Rh3CoRu3Ti (Pmm2)

This crystal was built from Rh3Co4Ni (Pmm2; itself made from Co by substitution) by replacing Ni by Ti, then replacing 75% of the Co by Ru in an ordered pattern.

Method
PBEsol: plane-wave DFT (GPAW), gave the structure
PET-OMat-S: machine-learned potential, relaxed for itself
r2SCAN: meta-GGA DFT (VASP), at the PBEsol geometry
MS0: meta-GGA DFT (VASP), at the PBEsol geometry

Computing times, on virtual CPUs of a shared Intel Xeon server
Method | k-points | One run
PBEsol (GPAW) | 14×9×4 | 8.1 min on 8 CPUs
r2SCAN (VASP) | 14×9×4 | not given
MS0 (VASP) | 14×9×4 | not given
PET-OMat-S | n/a | under 1 s on 1 CPU
One run is the wall time to compute the 8-atom cell from scratch, at fixed geometry with those k-points, plus any analysis of its bands, orbitals and charges, which differs between methods.

MS0 is the first meta-GGA “made simple”. The density of states is a broadened average over interpolated bands, and can be 20% or more from the value at the Fermi level itself. The spins were started parallel, and another order may lie lower.

Structure
Orthorhombic, Pmm2 (No. 25), with a = 2.708 Å, b = 4.245 Å, c = 9.254 Å
Ru 1b (0, 1/2, 0.840), 1a (0, 0, 0.670), 1a (0, 0, 0.163)
Co 1d (1/2, 1/2, 0.081)
Ti 1d (1/2, 1/2, 0.582)
Rh 1c (1/2, 0, 0.920), 1b (0, 1/2, 0.327), 1c (1/2, 0, 0.416)

Stability
At 0 K, PET-OMat-S finds no imaginary vibration in a supercell of 64 atoms. Its PBEsol energy of mixing from Rh3Co4Ti and Rh3Ru4Ti in the Pmm2 structure is +36 meV/atom.

Properties
Formation energy (eV/atom): PBEsol gives −0.108, PET-OMat-S gives −0.108
Spin moment per atom (μB): PBEsol gives 0.14, r2SCAN gives 0.25, MS0 gives 0.21
Volume per atom (Å³): PBEsol gives 13.30, PET-OMat-S gives 13.71
Bulk modulus (GPa): PET-OMat-S gives 230
Density of states within 0.4 eV of E_F (states/eV per atom): PBEsol gives 1.13, r2SCAN gives 1.01, MS0 gives 0.98

It has no band gap in PBEsol, and the states at the Fermi level are mainly Ru d and Rh d.